Relaxed structures: Ni3Zn3GaSb

In Ni3Zn3GaSb, every Sb atom was replaced by As, Pb or Bi. Each began in the structure of Ni3Zn3GaSb, and the atoms and the lattice relaxed within its symmetry.

Ni3Zn3GaAs (Amm2), held on the lattice of Ni3Zn3GaSb, relaxed in PBEsol (VASP):
{"group": "Amm2", "cell": {"a": 4.225, "b": 5.417, "c": 9.434}, "sites": [["As", "2a", 0, 0, 0.3372], ["Ga", "2b", 0.5, 0, 0.6964], ["Ni", "2a", 0, 0, 0.8334], ["Ni", "4e", 0.5, 0.2387, 0.419], ["Zn", "2b", 0.5, 0, 0.1436], ["Zn", "4d", 0, 0.2494, 0.5757]]}
